Relaxed structures: TaPt12In3

In TaPt12In3, one In atom in 6 (site 1 of 2) was replaced by Zn or Ge. All runs used one cell of 32 atoms, in which the atoms and the lattice relaxed.

TaPt12In3 (P4/mmm), relaxed in r2SCAN:
{"group": "P4/mmm", "cell": {"a": 4.005, "c": 15.997}, "sites": [["In", "1b", 0, 0, 0.5], ["In", "2g", 0, 0, 0.2513], ["Pt", "1c", 0.5, 0.5, 0], ["Pt", "1d", 0.5, 0.5, 0.5], ["Pt", "2h", 0.5, 0.5, 0.2463], ["Pt", "4i", 0, 0.5, 0.1183], ["Pt", "4i", 0, 0.5, 0.3745], ["Ta", "1a", 0, 0, 0]]}

TaPt12In3 (P4/mmm), relaxed in PBEsol:
{"group": "P4/mmm", "cell": {"a": 3.983, "c": 15.919}, "sites": [["In", "1b", 0, 0, 0.5], ["In", "2g", 0, 0, 0.2512], ["Pt", "1c", 0.5, 0.5, 0], ["Pt", "1d", 0.5, 0.5, 0.5], ["Pt", "2h", 0.5, 0.5, 0.2465], ["Pt", "4i", 0, 0.5, 0.1186], ["Pt", "4i", 0, 0.5, 0.3745], ["Ta", "1a", 0, 0, 0]]}

TaPt12In3 (P4/mmm), relaxed in HSE06:
{"group": "P4/mmm", "cell": {"a": 3.997, "c": 15.952}, "sites": [["In", "1b", 0, 0, 0.5], ["In", "2g", 0, 0, 0.2513], ["Pt", "1c", 0.5, 0.5, 0], ["Pt", "1d", 0.5, 0.5, 0.5], ["Pt", "2h", 0.5, 0.5, 0.2465], ["Pt", "4i", 0, 0.5, 0.1182], ["Pt", "4i", 0, 0.5, 0.3746], ["Ta", "1a", 0, 0, 0]]}

Zn substituting for In (site 1 of 2) in TaPt12In3 (P4/mmm), 1 in 6, relaxed in r2SCAN:
{"group": "I4/mmm", "cell": {"a": 5.644, "c": 31.873}, "sites": [["In", "2b", 0, 0, 0.5], ["In", "4e", 0, 0, 0.1238], ["In", "4e", 0, 0, 0.3775], ["Pt", "4c", 0, 0.5, 0], ["Pt", "4d", 0, 0.5, 0.25], ["Pt", "8g", 0, 0.5, 0.1259], ["Pt", "16m", 0.2469, 0.2469, 0.0611], ["Pt", "16m", 0.2495, 0.2495, 0.3096], ["Ta", "4e", 0, 0, 0.2498], ["Zn", "2a", 0, 0, 0]]}

Zn substituting for In (site 1 of 2) in TaPt12In3 (P4/mmm), 1 in 6, relaxed in PBEsol:
{"group": "I4/mmm", "cell": {"a": 5.615, "c": 31.705}, "sites": [["In", "2b", 0, 0, 0.5], ["In", "4e", 0, 0, 0.1239], ["In", "4e", 0, 0, 0.3775], ["Pt", "4c", 0, 0.5, 0], ["Pt", "4d", 0, 0.5, 0.25], ["Pt", "8g", 0, 0.5, 0.1258], ["Pt", "16m", 0.2469, 0.2469, 0.0611], ["Pt", "16m", 0.2495, 0.2495, 0.3098], ["Ta", "4e", 0, 0, 0.2498], ["Zn", "2a", 0, 0, 0]]}

Zn substituting for In (site 1 of 2) in TaPt12In3 (P4/mmm), 1 in 6, relaxed in HSE06:
{"group": "I4/mmm", "cell": {"a": 5.63, "c": 31.832}, "sites": [["In", "2b", 0, 0, 0.5], ["In", "4e", 0, 0, 0.1238], ["In", "4e", 0, 0, 0.3773], ["Pt", "4c", 0, 0.5, 0], ["Pt", "4d", 0, 0.5, 0.25], ["Pt", "8g", 0, 0.5, 0.1258], ["Pt", "16m", 0.2472, 0.2472, 0.0611], ["Pt", "16m", 0.2496, 0.2496, 0.3096], ["Ta", "4e", 0, 0, 0.2498], ["Zn", "2a", 0, 0, 0]]}

Ge substituting for In (site 1 of 2) in TaPt12In3 (P4/mmm), 1 in 6, relaxed in r2SCAN:
{"group": "I4/mmm", "cell": {"a": 5.654, "c": 31.86}, "sites": [["Ge", "2a", 0, 0, 0], ["In", "2b", 0, 0, 0.5], ["In", "4e", 0, 0, 0.1244], ["In", "4e", 0, 0, 0.3765], ["Pt", "4c", 0, 0.5, 0], ["Pt", "4d", 0, 0.5, 0.25], ["Pt", "8g", 0, 0.5, 0.1258], ["Pt", "16m", 0.2476, 0.2476, 0.0614], ["Pt", "16m", 0.2499, 0.2499, 0.3095], ["Ta", "4e", 0, 0, 0.2499]]}

Ge substituting for In (site 1 of 2) in TaPt12In3 (P4/mmm), 1 in 6, relaxed in PBEsol:
{"group": "I4/mmm", "cell": {"a": 5.625, "c": 31.699}, "sites": [["Ge", "2a", 0, 0, 0], ["In", "2b", 0, 0, 0.5], ["In", "4e", 0, 0, 0.1244], ["In", "4e", 0, 0, 0.3763], ["Pt", "4c", 0, 0.5, 0], ["Pt", "4d", 0, 0.5, 0.25], ["Pt", "8g", 0, 0.5, 0.1258], ["Pt", "16m", 0.2477, 0.2477, 0.0614], ["Pt", "16m", 0.25, 0.25, 0.3097], ["Ta", "4e", 0, 0, 0.25]]}

Ge substituting for In (site 1 of 2) in TaPt12In3 (P4/mmm), 1 in 6, relaxed in HSE06:
{"group": "I4/mmm", "cell": {"a": 5.643, "c": 31.764}, "sites": [["Ge", "2a", 0, 0, 0], ["In", "2b", 0, 0, 0.5], ["In", "4e", 0, 0, 0.1245], ["In", "4e", 0, 0, 0.3764], ["Pt", "4c", 0, 0.5, 0], ["Pt", "4d", 0, 0.5, 0.25], ["Pt", "8g", 0, 0.5, 0.1257], ["Pt", "16m", 0.2475, 0.2475, 0.0613], ["Pt", "16m", 0.2499, 0.2499, 0.3095], ["Ta", "4e", 0, 0, 0.2499]]}
